Sn2Cd2SeTe3 (R3m)

This crystal was built from Sn2Ge2SeTe3 (Cm; itself made from GeTe by substitution) by replacing Ge by Cd.

Method
Our DFT code relaxed the cell in r2SCAN+rVV10, with our DFT code's soft PAW datasets, plane waves to 500 eV, Gaussian smearing of 0.1 eV. That geometry also served for the hybrid HSE06 (our DFT code). A copy was also relaxed with rVV10 (our DFT code).

Computing times, on virtual CPUs of a shared AMD EPYC server
Method | k-points | One run
r2SCAN+rVV10 (our DFT code) | 11×11×11 | 5.4 min on 2 CPUs
r2SCAN+rVV10 (VASP) | 11×11×11 | not given
rVV10 (our DFT code) | 11×11×11 | 2.4 min on 2 CPUs
r2SCAN+rVV10+SOC (our DFT code) | 11×11×11 | 96 s on 8 CPUs
HSE12+SOC (our DFT code) | 6×6×6 | 5.1 min on 16 CPUs
HSE06 (our DFT code) | 10×10×10 | 2.3 min on 16 CPUs
One run is the wall time to compute the 8-atom cell from scratch, at fixed geometry with those k-points, plus any analysis of its bands, orbitals and charges, which differs between methods.

HSE06 tends to make a metal's bands too wide and its moments too large, so a GGA is often nearer to measurement. The density of states is a broadened average over interpolated bands, and can be 20% or more from the value at the Fermi level itself.

Structure
The crystal is trigonal (R3m). Its primitive cell in JSON:
{"lattice_angstrom": [[3.7518, -2.1666, 0.0824], [3.7518, 2.1666, 0.0824], [-2.8075, 0.0, 13.8839]], "species": ["Cd", "Cd", "Se", "Sn", "Sn", "Te", "Te", "Te"], "fractional": [[0.0088, 0.0088, 0.9845], [0.514, 0.514, 0.5001], [0.6407, 0.6407, 0.8802], [0.7616, 0.7616, 0.2428], [0.2671, 0.2671, 0.7593], [0.3836, 0.3836, 0.1089], [0.1405, 0.1405, 0.3795], [0.8886, 0.8886, 0.6237]]}

Properties
Property | Method and value
Formation energy (eV/atom) | r2SCAN+rVV10 gives −0.378, rVV10 gives −0.328
Volume per atom (Å³) | r2SCAN+rVV10 gives 28.34, rVV10 gives 30.08
Density of states at E_F (states/eV per atom) | r2SCAN+rVV10 gives 0.18, HSE06 gives 0.10, rVV10 gives 0.23

It has no band gap in r2SCAN+rVV10. It has none in HSE06 either.